Computed properties of SrAu3Ga (I4mm)

The starting structure is a calculated one from the Alexandria database (agm005726860).

VASP relaxed the cell in PBEsol, with PBE PAW potentials (Ga_d, Sr_sv, Au), a 520 eV cutoff, Gaussian smearing of 0.1 eV. A copy was also relaxed with the machine-learned potential MACE-MPA-0 and r2SCAN (VASP).

Computing times, on virtual CPUs of a shared Intel Xeon server
Method | k-points | One run
PBEsol (VASP) | 9×9×9 | 84 s on 2 CPUs
r2SCAN (VASP) | 9×9×9 | 63 s on 6 CPUs
MACE-MPA-0 | n/a | under 1 s on 1 CPU
One run is the wall time to compute the 5-atom cell from scratch, at fixed geometry with those k-points, plus any analysis of its bands, orbitals and charges, which differs between methods.

A machine-learned potential finds that this structure, once disturbed, distorts and gains at least 7 meV per atom. The density of states is a broadened average over interpolated bands, and can be 20% or more from the value at the Fermi level itself.

The crystal is tetragonal (I4mm). Its primitive cell in fractional coordinates:
a, b, c = 6.194, 6.194, 4.505 Å; α, β, γ = 68.67°, 68.67°, 42.65°
Ga 0.3669 0.3669 0.6331
Sr 0.0009 0.0009 0.9991
Au 0.5981 0.5981 0.4019
Au 0.254 0.254 0.246
Au 0.754 0.754 0.746

At 0 K, MACE-MPA-0 finds it unstable against strain.

Property | PBEsol | MACE-MPA-0 | r2SCAN
Formation energy (eV/atom) | −0.532 | −0.564 | −0.606
Volume per atom (Å³) | 21.56 | 23.06 | 22.28
Density of states at E_F (states/eV per atom) | 0.42 | n/a | 0.41

It has no band gap in PBEsol.